Mg4TeS3 (Pm-3m)

Mg4TeS3 was derived from HgTe (F-43m) by replacing Hg by Mg, then relaxing it anew from the rocksalt structure, then replacing 75% of the Te by S in an ordered pattern.

The geometry is from PBEsol (VASP, 370 eV cutoff) under symmetry constraints. Single-point runs followed with the hybrid HSE06@PBE (GPAW). Values from the machine-learned potential PET-OMAD-S follow a separate relaxation.

Computing times, on virtual CPUs of a shared server
Method | k-points | One run
PBEsol (VASP) | 4×4×4 | not given
HSE06@PBE (GPAW) | 2×2×2 | 49 s on 2 CPUs
PET-OMAD-S | n/a | under 1 s on 1 CPU
One run is the wall time to compute the 8-atom cell from scratch, at fixed geometry with those k-points, plus any analysis of its bands, orbitals and charges, which differs between methods.

Spin-orbit coupling is left out of the properties listed below, though the crystal holds Te. The formation energy's elemental references include the S8 molecule.

The crystal is cubic (Pm-3m). Its primitive cell in JSON:
{"lattice_angstrom": [[0.0, -5.3995, 0.0], [0.0, 0.0, 5.3995], [-5.3995, 0.0, 0.0]], "species": ["S", "S", "S", "Te", "Mg", "Mg", "Mg", "Mg"], "fractional": [[0.5, 0.5, 0.5], [0.5, 0.0, 0.0], [0.0, 0.5, 0.0], [0.0, 0.0, 0.5], [0.0, 0.0, 0.0], [0.0, 0.5, 0.5], [0.5, 0.0, 0.5], [0.5, 0.5, 0.0]]}

At 0 K, PBEsol finds no imaginary vibration at the zone centre. Its PBEsol energy of mixing from MgTe and MgS in the Fm-3m structure is +121 meV/atom.

Property | PBEsol | HSE06@PBE | PET-OMAD-S
Band gap (eV) | 1.76 | 2.73 | n/a
Formation energy (eV/atom) | −1.204 | n/a | −1.216
Volume per atom (Å³) | 19.68 | n/a | 19.70
Bulk modulus (GPa) | 68 | n/a | 65

In PBEsol the gap is direct in this ordered cell; the valence edge is mainly S p and Te p; the conduction edge is mainly Mg s.